Relaxed structures: ZrBr3

In ZrBr3, one Zr atom in 6 was replaced by Ti, Nb or Hf. All runs used one cell of 24 atoms, in which the atoms and the lattice relaxed.

ZrBr3 (P63/mcm), relaxed in PBE+D3(BJ) (VASP):
{"group": "P6_3/mcm", "cell": {"a": 6.727, "c": 6.184}, "sites": [["Br", "6g", 0, 0.3282, 0.25], ["Zr", "2b", 0, 0, 0]]}

Ti substituting for Zr in ZrBr3 (P63/mcm), 1 in 6, spin-polarized, relaxed in PBE+D3(BJ) (VASP):
{"group": "R-3m", "cell": {"a": 11.617, "c": 18.487}, "sites": [["Br", "18h", 0.1074, 0.2148, 0.5801], ["Br", "18h", 0.1092, 0.2185, 0.2512], ["Br", "18h", 0.1093, 0.2186, 0.9164], ["Ti", "3b", 0, 0, 0.5], ["Zr", "3a", 0, 0, 0], ["Zr", "6c", 0, 0, 0.1681], ["Zr", "6c", 0, 0, 0.3366]]}

Nb substituting for Zr in ZrBr3 (P63/mcm), 1 in 6, relaxed in PBE+D3(BJ) (VASP):
{"group": "R-3m", "cell": {"a": 11.628, "c": 18.379}, "sites": [["Br", "18h", 0.109, 0.2181, 0.2525], ["Br", "18h", 0.1094, 0.2188, 0.9161], ["Br", "18h", 0.1099, 0.2198, 0.5797], ["Nb", "3b", 0, 0, 0.5], ["Zr", "3a", 0, 0, 0], ["Zr", "6c", 0, 0, 0.1684], ["Zr", "6c", 0, 0, 0.3387]]}

Hf substituting for Zr in ZrBr3 (P63/mcm), 1 in 6, relaxed in PBE+D3(BJ) (VASP):
{"group": "R-3m", "cell": {"a": 11.649, "c": 18.527}, "sites": [["Br", "18h", 0.1086, 0.2173, 0.5817], ["Br", "18h", 0.1095, 0.2191, 0.2503], ["Br", "18h", 0.1096, 0.2191, 0.9166], ["Hf", "3b", 0, 0, 0.5], ["Zr", "3a", 0, 0, 0], ["Zr", "6c", 0, 0, 0.1667], ["Zr", "6c", 0, 0, 0.3332]]}
